Tetragonal TaPt6Pb from first principles

This crystal was modelled from TaPt6Ga (P4/mmm) by replacing Ga by Pb.

Structure relaxed by r2SCAN in our DFT code. Relaxed separately: the hybrid HSE06 (our DFT code), PBEsol (our DFT code) and the machine-learned potential PET-MAD-S 1.6.

Computing times, on virtual CPUs of a shared AMD EPYC server
Method | k-points | One run
r2SCAN (our DFT code) | 9×9×5 | 54 s on 1 CPU
r2SCAN (VASP) | 9×9×5 | not given
PBEsol (our DFT code) | 9×9×5 | 39 s on 1 CPU
LAK (VASP) | 9×9×5 | not given
TM (VASP) | 9×9×5 | not given
HSE06 (our DFT code) | 7×7×4 | 43 s on 4 CPUs
PET-MAD-S 1.6 | n/a | under 1 s on 1 CPU
One run is the wall time to compute the 8-atom cell from scratch, at fixed geometry with those k-points, plus any analysis of its bands, orbitals and charges, which differs between methods.

HSE06 tends to make a metal's bands too wide and its moments too large, so a GGA is often nearer to measurement. The density of states is a broadened average over interpolated bands, and can be 20% or more from the value at the Fermi level itself.

Property | r2SCAN | HSE06 | PBEsol | PET-MAD-S 1.6
Formation energy (eV/atom) | −0.431 | −0.551 | −0.401 | −0.473
Volume per atom (Å³) | 16.50 | 16.32 | 16.21 | 16.57
Bulk modulus (GPa) | 209 | 219 | 223 | 177
Density of states at E_F (states/eV per atom) | 0.49 | 0.39 | 0.55 | n/a
Shear modulus (GPa) | 48 | n/a | 58 | 62
Debye temperature from elasticity (K) | 207 | n/a | 226 | 234
Highest phonon at Γ (cm⁻¹) | n/a | 178 | 177 | 165

It has no band gap in r2SCAN. It has none in HSE06 either.

At 0 K, PBEsol finds no imaginary vibration at the zone centre.

The crystal is tetragonal, P4/mmm (No. 123), with a = 4.020 Å, c = 8.166 Å. Its sites are Pb 1b (0, 0, 1/2); Ta 1a (0, 0, 0); Pt 1c (1/2, 1/2, 0), 1d (1/2, 1/2, 1/2), 4i (0, 1/2, 0.230).